Relaxed structures: RhCo

The outermost plane of Co on both faces of a (100) film of RhCo was replaced by Al, Ni or Ru. The film has 8 atoms in its cell. They relaxed, at the in-plane lattice that an earlier step gave it.

A (100) film of RhCo, about 8 Å thick ({0001} on the underlying hexagonal axes), spin-polarized, relaxed in PBEsol:
8
Lattice="4.4618 0 0 0 2.6222 0 0 0 19.3002" pbc="T T F"
Rh 3.766 1.311 6.499
Co 1.496 0 6.64
Co 0.768 1.311 8.542
Rh 3.026 0 8.641
Rh 1.365 0 10.659
Co 3.623 1.311 10.758
Co 2.895 0 12.66
Rh 0.625 1.311 12.801

A (100) film of RhCo, about 8 Å thick ({0001} on the underlying hexagonal axes), with Al for the outermost Co, spin-polarized, relaxed in PBEsol:
8
Lattice="4.4618 0 0 0 2.6222 0 0 0 19.3087" pbc="T T F"
Al 1.604 0 6.421
Rh 3.887 1.311 6.476
Rh 2.959 0 8.593
Co 0.7 1.311 8.661
Co 3.691 1.311 10.648
Rh 1.432 0 10.715
Rh 0.504 1.311 12.833
Al 2.787 0 12.887

A (100) film of RhCo, about 8 Å thick ({0001} on the underlying hexagonal axes), with Ni for the outermost Co, spin-polarized, relaxed in PBEsol:
8
Lattice="4.4618 0 0 0 2.6222 0 0 0 19.3087" pbc="T T F"
Rh 3.751 1.311 6.524
Ni 1.474 0 6.621
Rh 2.991 0 8.645
Co 0.74 1.311 8.586
Rh 1.4 0 10.664
Co 3.651 1.311 10.723
Ni 2.917 0 12.687
Rh 0.64 1.311 12.785

A (100) film of RhCo, about 8 Å thick ({0001} on the underlying hexagonal axes), with Ru for the outermost Co, spin-polarized, relaxed in PBEsol:
8
Lattice="4.4618 0 0 0 2.6222 0 0 0 19.3087" pbc="T T F"
Rh 3.713 1.311 6.466
Ru 1.455 0 6.601
Rh 2.987 0 8.637
Co 0.708 1.311 8.598
Rh 1.404 0 10.672
Co 3.684 1.311 10.711
Ru 2.936 0 12.708
Rh 0.678 1.311 12.843
